Relaxed structures: Sc4N2Te3

In Sc4N2Te3, one Te atom in 12 (4-fold site) was replaced by P, Cl or Bi. All runs used one cell of 36 atoms, in which the atoms and the lattice relaxed.

Sc4N2Te3 (Pnma), relaxed in r2SCAN:
{"group": "Pnma", "cell": {"a": 6.839, "b": 11.243, "c": 10.615}, "sites": [["N", "8d", 0.0426, 0.1247, 0.5014], ["Sc", "4c", 0.0784, 0.75, 0.6257], ["Sc", "4c", 0.1784, 0.25, 0.6059], ["Sc", "8d", 0.1903, 0.5195, 0.4304], ["Te", "4c", 0.1077, 0.25, 0.8696], ["Te", "8d", 0.0887, 0.0705, 0.1744]]}

Sc4N2Te3 (Pnma), relaxed in PBEsol:
{"group": "Pnma", "cell": {"a": 6.749, "b": 11.107, "c": 10.516}, "sites": [["N", "8d", 0.0406, 0.1248, 0.5032], ["Sc", "4c", 0.0788, 0.75, 0.6255], ["Sc", "4c", 0.1704, 0.25, 0.6123], ["Sc", "8d", 0.1944, 0.5183, 0.4328], ["Te", "4c", 0.1031, 0.25, 0.8785], ["Te", "8d", 0.0897, 0.0686, 0.177]]}

P substituting for Te (4-fold site) in Sc4N2Te3 (Pnma), 1 in 12, relaxed in r2SCAN:
36
Lattice="-6.8222 0 0.0477 0.0746 0 -10.5444 0 -11.1251 0" pbc="T T T"
N -3.009 -4.195 -10.474
N -3.009 -1.368 -10.474
N -3.7 -9.728 -10.45
N -3.7 -6.96 -10.45
Sc -2.061 -10.788 -9.678
Sc -2.061 -5.899 -9.678
Sc -4.893 -8.344 -9.497
P -0.786 -8.344 -9.254
Sc -3.875 -2.781 -9.187
Te -6.193 -4.804 -8.692
Te -6.193 -0.758 -8.692
Te -2.779 -4.756 -7.042
Te -2.779 -0.807 -7.042
Te -4.085 -8.344 -6.766
Sc -1.084 -8.344 -6.629
Sc -0.476 -2.781 -6.604
Sc -5.469 -10.903 -5.981
Sc -5.469 -5.784 -5.981
N -0.25 -9.735 -5.368
N -0.25 -6.952 -5.368
N -6.485 -4.176 -5.218
N -6.485 -1.387 -5.218
Sc -1.25 -5.371 -4.545
Sc -1.25 -0.192 -4.545
Sc -5.536 -2.781 -4.115
Sc -6.298 -8.344 -3.958
Te -2.617 -2.781 -3.778
Te -3.961 -10.318 -3.438
Te -3.961 -6.37 -3.438
Te -0.549 -10.337 -1.801
Te -0.549 -6.35 -1.801
Te -6.044 -2.781 -1.331
Sc -2.785 -8.344 -1.092
Sc -2.106 -2.781 -0.988
Sc -4.655 -5.338 -0.728
Sc -4.655 -0.225 -0.728

P substituting for Te (4-fold site) in Sc4N2Te3 (Pnma), 1 in 12, relaxed in PBEsol:
36
Lattice="-6.7511 0 0.0369 0.058 0 -10.4244 0 -10.9903 0" pbc="T T T"
N -3 -4.145 -10.364
N -3 -1.35 -10.364
N -3.674 -9.606 -10.33
N -3.674 -6.88 -10.33
Sc -2.041 -10.654 -9.585
Sc -2.041 -5.832 -9.585
Sc -4.849 -8.243 -9.365
P -0.795 -8.243 -9.215
Sc -3.856 -2.748 -9.077
Te -6.135 -4.768 -8.591
Te -6.135 -0.727 -8.591
Te -2.757 -4.709 -6.974
Te -2.757 -0.786 -6.974
Te -4.023 -8.243 -6.65
Sc -1.042 -8.243 -6.593
Sc -0.479 -2.748 -6.537
Sc -5.401 -10.778 -5.911
Sc -5.401 -5.707 -5.911
N -0.243 -9.615 -5.316
N -0.243 -6.871 -5.316
N -6.433 -4.125 -5.158
N -6.433 -1.37 -5.158
Sc -1.257 -5.313 -4.502
Sc -1.257 -0.182 -4.502
Sc -5.519 -2.748 -4.03
Sc -6.234 -8.243 -3.915
Te -2.616 -2.748 -3.799
Te -3.922 -10.197 -3.394
Te -3.922 -6.289 -3.394
Te -0.551 -10.229 -1.788
Te -0.551 -6.257 -1.788
Te -5.997 -2.748 -1.253
Sc -2.766 -8.243 -1.111
Sc -2.112 -2.748 -1.021
Sc -4.621 -5.275 -0.715
Sc -4.621 -0.22 -0.715

Cl substituting for Te (4-fold site) in Sc4N2Te3 (Pnma), 1 in 12, spin-polarized, relaxed in r2SCAN:
36
Lattice="-6.806 0 0.0021 0.0032 0 -10.5619 0 -11.1795 0" pbc="T T T"
N -3.703 -9.768 -10.551
N -3.703 -7.001 -10.551
N -3.101 -4.207 -10.547
N -3.101 -1.382 -10.547
Sc -2.138 -10.94 -9.808
Sc -2.138 -5.829 -9.808
Sc -4.806 -8.385 -9.584
Sc -3.935 -2.795 -9.208
Cl -0.729 -8.385 -9.015
Te -6.217 -4.865 -8.734
Te -6.217 -0.725 -8.734
Te -2.782 -4.804 -7.104
Te -2.782 -0.785 -7.104
Te -4.095 -8.385 -6.846
Sc -0.514 -2.795 -6.606
Sc -1.12 -8.385 -6.466
Sc -5.474 -10.958 -6.011
Sc -5.474 -5.811 -6.011
N -0.273 -9.776 -5.309
N -0.273 -6.994 -5.309
N -6.5 -4.2 -5.259
N -6.5 -1.39 -5.259
Sc -1.28 -5.38 -4.534
Sc -1.28 -0.209 -4.534
Sc -5.563 -2.795 -4.157
Sc -6.298 -8.385 -3.911
Te -2.645 -2.795 -3.868
Te -4.008 -10.388 -3.473
Te -4.008 -6.382 -3.473
Te -0.601 -10.328 -1.752
Te -0.601 -6.442 -1.752
Sc -2.953 -8.385 -1.412
Te -6.061 -2.795 -1.371
Sc -2.162 -2.795 -1.084
Sc -4.704 -5.371 -0.755
Sc -4.704 -0.219 -0.755

Cl substituting for Te (4-fold site) in Sc4N2Te3 (Pnma), 1 in 12, spin-polarized, relaxed in PBEsol:
36
Lattice="-6.7297 0 -0.0031 -0.0048 0 -10.45 0 -11.0413 0" pbc="T T T"
N -3.67 -9.645 -10.433
N -3.67 -6.917 -10.433
N -3.079 -4.157 -10.441
N -3.079 -1.364 -10.441
Sc -2.109 -10.795 -9.71
Sc -2.109 -5.767 -9.71
Sc -4.771 -8.281 -9.457
Sc -3.9 -2.76 -9.105
Cl -0.735 -8.281 -8.99
Te -6.15 -4.824 -8.634
Te -6.15 -0.697 -8.634
Te -2.748 -4.757 -7.039
Te -2.748 -0.763 -7.039
Te -4.031 -8.281 -6.737
Sc -0.512 -2.76 -6.536
Sc -1.064 -8.281 -6.449
Sc -5.398 -10.831 -5.942
Sc -5.398 -5.731 -5.942
N -0.258 -9.654 -5.262
N -0.258 -6.908 -5.262
N -6.438 -4.147 -5.195
N -6.438 -1.374 -5.195
Sc -1.282 -5.324 -4.492
Sc -1.282 -0.196 -4.492
Sc -5.533 -2.76 -4.069
Sc -6.224 -8.281 -3.873
Te -2.633 -2.76 -3.893
Te -3.966 -10.271 -3.431
Te -3.966 -6.291 -3.431
Te -0.6 -10.209 -1.749
Te -0.6 -6.353 -1.749
Sc -2.927 -8.281 -1.403
Te -6.011 -2.76 -1.289
Sc -2.168 -2.76 -1.115
Sc -4.662 -5.308 -0.743
Sc -4.662 -0.213 -0.743

Bi substituting for Te (4-fold site) in Sc4N2Te3 (Pnma), 1 in 12, relaxed in r2SCAN:
36
Lattice="-6.8748 0 0.0272 0.0424 0 -10.6573 0 -11.1853 0" pbc="T T T"
N -3.632 -9.799 -10.631
N -3.632 -6.978 -10.631
Sc -2.079 -11.001 -9.949
Sc -2.079 -5.777 -9.949
Sc -4.383 -8.389 -9.398
Bi -0.46 -8.389 -9.27
Sc -3.938 -2.796 -9.348
Te -6.282 -4.825 -8.788
Te -6.282 -0.768 -8.788
Te -2.829 -4.82 -7.206
Te -2.829 -0.773 -7.206
Te -4.126 -8.389 -6.56
Sc -0.56 -2.796 -6.646
Sc -1.216 -8.389 -6.448
Sc -5.575 -10.957 -6.035
Sc -5.575 -5.821 -6.035
N -0.277 -9.794 -5.327
N -0.277 -6.984 -5.327
N -6.593 -4.197 -5.288
N -6.593 -1.396 -5.288
Sc -1.313 -5.381 -4.593
Sc -1.313 -0.212 -4.593
Sc -5.658 -2.796 -4.171
Sc -6.32 -8.389 -3.961
Te -2.709 -2.796 -3.969
Te -4.054 -10.428 -3.431
Te -4.054 -6.35 -3.431
Te -0.61 -10.419 -1.862
Te -0.61 -6.359 -1.862
Te -6.15 -2.796 -1.362
Sc -2.858 -8.389 -1.316
Sc -2.241 -2.796 -1.165
Sc -4.766 -5.414 -0.721
Sc -4.766 -0.179 -0.721
N -3.171 -4.189 -0.031
N -3.171 -1.404 -0.031

Bi substituting for Te (4-fold site) in Sc4N2Te3 (Pnma), 1 in 12, relaxed in PBEsol:
36
Lattice="-6.7848 0 0.0293 0.0455 0 -10.5556 0 -11.0406 0" pbc="T T T"
N -3.558 -9.667 -10.515
N -3.558 -6.893 -10.515
Sc -2.017 -10.875 -9.884
Sc -2.017 -5.686 -9.884
Bi -0.397 -8.28 -9.263
Sc -3.891 -2.76 -9.256
Sc -4.23 -8.28 -9.237
Te -6.188 -4.774 -8.675
Te -6.188 -0.746 -8.675
Te -2.784 -4.788 -7.164
Te -2.784 -0.733 -7.164
Sc -0.556 -2.76 -6.584
Te -4.038 -8.28 -6.39
Sc -1.155 -8.28 -6.444
Sc -5.474 -10.83 -5.955
Sc -5.474 -5.731 -5.955
N -0.258 -9.665 -5.295
N -0.258 -6.896 -5.295
N -6.522 -4.142 -5.219
N -6.522 -1.378 -5.219
Sc -1.325 -5.326 -4.577
Sc -1.325 -0.194 -4.577
Sc -5.634 -2.76 -4.066
Te -2.706 -2.76 -4.029
Sc -6.227 -8.28 -3.924
Te -4.01 -10.327 -3.368
Te -4.01 -6.234 -3.368
Te -0.609 -10.299 -1.868
Te -0.609 -6.262 -1.868
Sc -2.827 -8.28 -1.319
Te -6.105 -2.76 -1.261
Sc -2.278 -2.76 -1.22
Sc -4.739 -5.365 -0.673
Sc -4.739 -0.156 -0.673
N -3.149 -4.135 -0.046
N -3.149 -1.385 -0.046
